Relaxed structures: Ru2CoNiAl4

Biaxial strain was applied to Ru2CoNiAl4 in the (001) plane. Positive strain is tensile. Indices refer to the conventional cell of the ordered crystal (Cmmm). On the tetragonal axes of the simpler crystal in which Co and Ni aren't told apart, (001) is of the type {100}. The atoms and the rest of the lattice relaxed, so that the only stress is the imposed one.

Ru2CoNiAl4 (Cmmm), -1% biaxial strain in the (001) plane, relaxed in r2SCAN (VASP):
{"group": "Cmmm", "cell": {"a": 5.838, "b": 11.368, "c": 2.971}, "sites": [["Al", "8p", 0.2451, 0.3764, 0], ["Co", "2c", 0, 0.5, 0.5], ["Ni", "2d", 0, 0, 0.5], ["Ru", "4j", 0, 0.2468, 0.5]]}

Ru2CoNiAl4 (Cmmm), -1% biaxial strain in the (001) plane, relaxed in PBEsol (VASP):
{"group": "Cmmm", "cell": {"a": 5.828, "b": 11.368, "c": 2.965}, "sites": [["Al", "8p", 0.245, 0.377, 0], ["Co", "2c", 0, 0.5, 0.5], ["Ni", "2d", 0, 0, 0.5], ["Ru", "4j", 0, 0.2468, 0.5]]}

Ru2CoNiAl4 (Cmmm), -2% biaxial strain in the (001) plane, relaxed in r2SCAN (VASP):
{"group": "Cmmm", "cell": {"a": 5.779, "b": 11.253, "c": 2.998}, "sites": [["Al", "8p", 0.2452, 0.3764, 0], ["Co", "2c", 0, 0.5, 0.5], ["Ni", "2d", 0, 0, 0.5], ["Ru", "4j", 0, 0.2468, 0.5]]}

Ru2CoNiAl4 (Cmmm), -2% biaxial strain in the (001) plane, relaxed in PBEsol (VASP):
{"group": "Cmmm", "cell": {"a": 5.769, "b": 11.253, "c": 2.994}, "sites": [["Al", "8p", 0.2451, 0.377, 0], ["Co", "2c", 0, 0.5, 0.5], ["Ni", "2d", 0, 0, 0.5], ["Ru", "4j", 0, 0.2467, 0.5]]}

Ru2CoNiAl4 (Cmmm), -3% biaxial strain in the (001) plane, relaxed in r2SCAN (VASP):
{"group": "Cmmm", "cell": {"a": 5.72, "b": 11.138, "c": 3.028}, "sites": [["Al", "8p", 0.2451, 0.3765, 0], ["Co", "2c", 0, 0.5, 0.5], ["Ni", "2d", 0, 0, 0.5], ["Ru", "4j", 0, 0.2466, 0.5]]}

Ru2CoNiAl4 (Cmmm), -3% biaxial strain in the (001) plane, relaxed in PBEsol (VASP):
{"group": "Cmmm", "cell": {"a": 5.71, "b": 11.139, "c": 3.028}, "sites": [["Al", "8p", 0.245, 0.3771, 0], ["Co", "2c", 0, 0.5, 0.5], ["Ni", "2d", 0, 0, 0.5], ["Ru", "4j", 0, 0.2466, 0.5]]}

Ru2CoNiAl4 (Cmmm), -3% biaxial strain in the (001) plane, other dimensions held, relaxed in r2SCAN (VASP):
{"group": "Cmmm", "cell": {"a": 5.72, "b": 11.138, "c": 2.945}, "sites": [["Al", "8p", 0.2455, 0.3773, 0], ["Co", "2c", 0, 0.5, 0.5], ["Ni", "2d", 0, 0, 0.5], ["Ru", "4j", 0, 0.247, 0.5]]}

Ru2CoNiAl4 (Cmmm), -3% biaxial strain in the (001) plane, other dimensions held, relaxed in PBEsol (VASP):
{"group": "Cmmm", "cell": {"a": 5.71, "b": 11.139, "c": 2.938}, "sites": [["Al", "8p", 0.2454, 0.3778, 0], ["Co", "2c", 0, 0.5, 0.5], ["Ni", "2d", 0, 0, 0.5], ["Ru", "4j", 0, 0.2469, 0.5]]}
